Relaxed structures: FeMnPt3Ni

Hydrostatic pressure was applied to FeMnPt3Ni. The atoms and the lattice relaxed at each pressure.

FeMnPt3Ni (P4mm), spin-polarized, not the ground state, relaxed in PBEsol (VASP):
{"group": "P4mm", "cell": {"a": 2.71, "c": 10.932}, "sites": [["Fe", "1a", 0, 0, 0.3298], ["Mn", "1a", 0, 0, 0.6689], ["Ni", "1a", 0, 0, 0.0014], ["Pt", "1b", 0.5, 0.5, 0.1649], ["Pt", "1b", 0.5, 0.5, 0.4971], ["Pt", "1b", 0.5, 0.5, 0.8378]]}

FeMnPt3Ni (P4mm), at 4 GPa, spin-polarized, not the ground state, relaxed in PBEsol (VASP) (doubtful):
{"group": "P4mm", "cell": {"a": 2.674, "c": 10.908}, "sites": [["Fe", "1a", 0, 0, 0.3305], ["Mn", "1a", 0, 0, 0.6694], ["Ni", "1a", 0, 0, 0.0002], ["Pt", "1b", 0.5, 0.5, 0.1646], ["Pt", "1b", 0.5, 0.5, 0.4994], ["Pt", "1b", 0.5, 0.5, 0.8359]]}

FeMnPt3Ni (P4mm), at 6 GPa, spin-polarized, not the ground state, relaxed in PBEsol (VASP) (doubtful):
{"group": "P4mm", "cell": {"a": 2.665, "c": 10.877}, "sites": [["Fe", "1a", 0, 0, 0.3305], ["Mn", "1a", 0, 0, 0.6694], ["Ni", "1a", 0, 0, 0.0001], ["Pt", "1b", 0.5, 0.5, 0.1646], ["Pt", "1b", 0.5, 0.5, 0.4999], ["Pt", "1b", 0.5, 0.5, 0.8355]]}
